Relaxed structures: LaTaN2O

In LaTaN2O, one N atom in 12 (4-fold site) was replaced by C, S or Ge. All runs used one cell of 30 atoms, in which the atoms and the lattice relaxed.

LaTaN2O (Fmm2), relaxed in r2SCAN+D3(BJ)-ATM:
{"group": "Fmm2", "cell": {"a": 7.883, "b": 8.213, "c": 8.119}, "sites": [["La", "8c", 0, 0.2471, 0.9995], ["N", "8b", 0.25, 0.25, 0.2316], ["N", "8d", 0.1901, 0, 0.9849], ["O", "4a", 0, 0, 0.2983], ["O", "4a", 0, 0, 0.6776], ["Ta", "8d", 0.2475, 0, 0.7531]]}

C substituting for N (4-fold site) in LaTaN2O (Fmm2), 1 in 12, relaxed in r2SCAN:
30
Lattice="-0.0048 -4.1017 -4.0877 0.0048 -4.1017 4.0877 -11.9087 0 4.0738" pbc="T T T"
O -3.957 -4.102 -2.428
Ta -1.987 -4.102 -2.067
O -0.011 -4.102 -1.434
La -0.086 -6.173 0.026
La -4.028 -6.127 -0.003
La -4.028 -2.077 -0.003
La -0.086 -2.031 0.026
C -10.263 -4.102 0.066
N -5.504 -4.102 0.125
N -2.468 -4.102 0.126
O -0.006 -4.102 1.609
O -7.912 -4.102 1.713
Ta -5.947 -4.102 2.026
Ta -2.027 -4.102 2.01
N -9.95 -6.152 2.127
Ta -9.952 -4.102 2.116
N -9.95 -2.051 2.127
N -5.9 -6.155 2.186
N -1.941 -6.151 2.195
N -1.941 -2.052 2.195
N -5.9 -2.049 2.186
O -3.952 -4.102 2.627
La -7.954 -6.169 4.101
La -7.954 -2.034 4.101
N -9.398 -4.102 4.165
N -6.375 -4.102 4.196
N -1.506 -4.102 4.221
Ta -9.941 -4.102 6.105
Ta -5.977 -4.102 6.085
O -7.907 -4.102 6.632

C substituting for N (4-fold site) in LaTaN2O (Fmm2), 1 in 12, relaxed in PBEsol:
30
Lattice="-0.0043 -4.0948 -4.0415 0.0043 -4.0948 4.0415 -11.8246 0 4.0289" pbc="T T T"
O -3.929 -4.095 -2.444
Ta -1.977 -4.095 -2.022
O -0.011 -4.095 -1.392
La -0.087 -6.17 0.037
La -4.003 -6.116 0.011
La -4.003 -2.074 0.011
La -0.087 -2.02 0.037
C -10.218 -4.095 0.061
N -5.443 -4.095 0.106
N -2.48 -4.095 0.107
O -7.86 -4.095 1.65
O -0.007 -4.095 1.551
Ta -5.91 -4.095 2.022
Ta -2.01 -4.095 2.006
N -9.881 -6.143 2.097
Ta -9.882 -4.095 2.118
N -9.881 -2.047 2.097
N -5.848 -6.145 2.156
N -1.917 -6.141 2.166
N -5.848 -2.045 2.156
N -1.917 -2.049 2.166
O -3.923 -4.095 2.619
La -7.902 -6.169 4.067
N -9.288 -4.095 4.107
N -6.365 -4.095 4.132
La -7.902 -2.021 4.067
N -1.47 -4.095 4.156
Ta -9.877 -4.095 6.041
Ta -5.934 -4.095 6.035
O -7.854 -4.095 6.581

S substituting for N (4-fold site) in LaTaN2O (Fmm2), 1 in 12, relaxed in r2SCAN:
30
Lattice="-0.0011 -4.0758 -4.1949 0.0011 -4.0758 4.1949 -12.0212 0 4.1907" pbc="T T T"
O -3.986 -4.076 -2.428
Ta -6.045 -4.076 -2.075
Ta -2.075 -4.076 -2.052
La -4.209 -6.076 0.063
La -0.385 -6.03 0.073
S -10.529 -4.076 0.068
N -5.671 -4.076 0.083
N -2.394 -4.076 0.077
La -4.209 -2.075 0.063
La -0.385 -2.121 0.073
O -7.964 -4.076 1.769
N -9.754 -6.114 2.165
N -5.841 -6.114 2.175
N -1.853 -6.113 2.173
Ta -6.039 -4.076 2.179
Ta -2.077 -4.076 2.188
N -9.754 -2.038 2.165
N -5.841 -2.037 2.175
N -1.853 -2.038 2.173
Ta -9.991 -4.076 2.397
O -3.986 -4.076 2.582
O -11.963 -4.076 2.693
La -8.052 -6.199 4.258
N -9.448 -4.076 4.263
N -6.361 -4.076 4.272
N -1.69 -4.076 4.271
La -8.052 -1.953 4.258
O -11.961 -4.076 5.832
Ta -9.99 -4.076 6.129
O -7.961 -4.076 6.766

S substituting for N (4-fold site) in LaTaN2O (Fmm2), 1 in 12, relaxed in PBEsol:
30
Lattice="0 -4.062 -4.1651 0 -4.062 4.1651 -11.9361 0 4.1641" pbc="T T T"
O -3.961 -4.062 -2.452
Ta -6.001 -4.062 -2.043
Ta -2.061 -4.062 -2.028
La -4.186 -6.063 0.071
La -0.393 -6.006 0.073
S -10.48 -4.062 0.07
N -5.615 -4.062 0.075
N -2.395 -4.062 0.068
La -4.186 -2.061 0.071
La -0.393 -2.118 0.073
O -7.913 -4.062 1.725
N -9.67 -6.093 2.152
N -5.782 -6.093 2.157
N -1.833 -6.093 2.152
Ta -5.999 -4.062 2.177
Ta -2.059 -4.062 2.18
N -9.67 -2.031 2.152
N -5.782 -2.031 2.157
N -1.833 -2.031 2.152
Ta -9.919 -4.062 2.378
O -3.961 -4.062 2.595
O -11.884 -4.062 2.692
La -8.004 -6.181 4.235
N -9.348 -4.062 4.235
N -6.342 -4.062 4.238
N -1.654 -4.062 4.234
La -8.004 -1.943 4.235
O -11.884 -4.062 5.779
Ta -9.919 -4.062 6.093
O -7.913 -4.062 6.749

S substituting for N (4-fold site) in LaTaN2O (Fmm2), 1 in 12, relaxed in HSE06:
30
Lattice="-0.0028 -4.061 -4.1881 0.0028 -4.061 4.1881 -11.9975 0 4.1792" pbc="T T T"
O -3.978 -4.061 -2.421
Ta -6.033 -4.061 -2.082
Ta -2.073 -4.061 -2.045
La -4.214 -6.055 0.06
La -0.406 -6.005 0.068
S -10.516 -4.061 0.067
N -5.674 -4.061 0.085
N -2.383 -4.061 0.069
La -4.214 -2.067 0.06
La -0.406 -2.117 0.068
O -7.95 -4.061 1.774
N -9.729 -6.095 2.172
N -5.818 -6.092 2.173
N -1.841 -6.091 2.167
Ta -6.027 -4.061 2.168
Ta -2.07 -4.061 2.188
N -9.729 -2.027 2.172
N -5.818 -2.03 2.173
N -1.841 -2.031 2.167
Ta -9.967 -4.061 2.393
O -3.977 -4.061 2.567
O -11.934 -4.061 2.685
La -8.039 -6.18 4.245
La -8.039 -1.942 4.245
N -9.419 -4.061 4.252
N -6.339 -4.061 4.267
N -1.692 -4.061 4.257
O -11.929 -4.061 5.814
Ta -9.965 -4.061 6.113
O -7.943 -4.061 6.739

Ge substituting for N (4-fold site) in LaTaN2O (Fmm2), 1 in 12, relaxed in r2SCAN:
30
Lattice="0.0053 -4.0099 -4.4949 -0.0053 -4.0099 4.4949 -11.9501 0 4.5088" pbc="T T T"
Ta -1.988 -4.01 -2.295
O -3.951 -4.01 -2.123
O -0.07 -4.01 -1.499
La -4.061 -5.969 -0.328
La -4.061 -2.051 -0.328
La -0.245 -5.977 0.001
La -0.245 -2.042 0.001
Ge -10.024 -4.01 0.179
N -5.837 -4.01 0.203
N -2.44 -4.01 0.245
O -0.034 -4.01 1.678
Ta -5.952 -4.01 2.095
Ta -2.062 -4.01 2.083
N -5.886 -6.022 2.443
N -5.886 -1.998 2.443
N -1.922 -5.992 2.541
O -7.888 -4.01 2.499
N -1.922 -2.028 2.541
N -10.078 -6.056 2.613
N -10.078 -1.964 2.613
Ta -10.043 -4.01 2.684
O -3.97 -4.01 2.731
La -7.817 -5.995 4.129
La -7.817 -2.024 4.129
N -5.997 -4.01 4.643
N -9.512 -4.01 4.662
N -1.723 -4.01 4.828
Ta -5.974 -4.01 6.513
Ta -9.979 -4.01 6.57
O -7.895 -4.01 6.935

Ge substituting for N (4-fold site) in LaTaN2O (Fmm2), 1 in 12, relaxed in PBEsol:
30
Lattice="0.0012 -4.0121 -4.3789 -0.0012 -4.0121 4.3789 -11.9223 0 4.3815" pbc="T T T"
O -3.944 -4.012 -2.188
Ta -1.993 -4.012 -2.23
O -0.073 -4.012 -1.436
La -4.072 -5.961 -0.28
La -4.072 -2.063 -0.28
La -0.277 -5.989 0.021
La -0.277 -2.035 0.021
N -5.744 -4.012 0.136
Ge -10.033 -4.012 0.175
N -2.454 -4.012 0.195
O -0.03 -4.012 1.619
Ta -5.943 -4.012 2.056
Ta -2.057 -4.012 2.056
N -5.864 -6.024 2.345
O -7.883 -4.012 2.339
N -5.864 -2 2.345
N -1.907 -6 2.446
N -1.907 -2.024 2.446
N -10.055 -6.064 2.585
Ta -10.028 -4.012 2.649
N -10.055 -1.96 2.585
O -3.957 -4.012 2.696
La -7.798 -5.999 4.036
La -7.798 -2.025 4.036
N -9.383 -4.012 4.548
N -6.051 -4.012 4.463
N -1.676 -4.012 4.641
Ta -9.963 -4.012 6.413
Ta -5.965 -4.012 6.354
O -7.87 -4.012 6.806

Ge substituting for N (4-fold site) in LaTaN2O (Fmm2), 1 in 12, relaxed in r2SCAN+D3(BJ)-ATM:
30
Lattice="0.0048 -4.0117 -4.451 -0.0048 -4.0117 4.451 -11.9378 0 4.4633" pbc="T T T"
Ta -1.989 -4.012 -2.272
O -3.946 -4.012 -2.139
O -0.069 -4.012 -1.481
La -4.06 -5.971 -0.299
La -4.06 -2.052 -0.299
La -0.248 -5.984 0.01
La -0.248 -2.04 0.01
Ge -10.024 -4.012 0.173
N -5.809 -4.012 0.186
N -2.442 -4.012 0.231
O -0.033 -4.012 1.663
Ta -5.947 -4.012 2.084
Ta -2.06 -4.012 2.074
N -5.877 -6.024 2.41
O -7.882 -4.012 2.445
N -5.877 -1.999 2.41
N -1.918 -5.997 2.504
N -1.918 -2.026 2.504
N -10.067 -6.056 2.58
N -10.067 -1.967 2.58
Ta -10.034 -4.012 2.658
O -3.965 -4.012 2.716
La -7.812 -5.999 4.108
La -7.812 -2.024 4.108
N -9.476 -4.012 4.615
N -6.011 -4.012 4.584
N -1.715 -4.012 4.759
Ta -9.972 -4.012 6.509
Ta -5.97 -4.012 6.458
O -7.887 -4.012 6.882
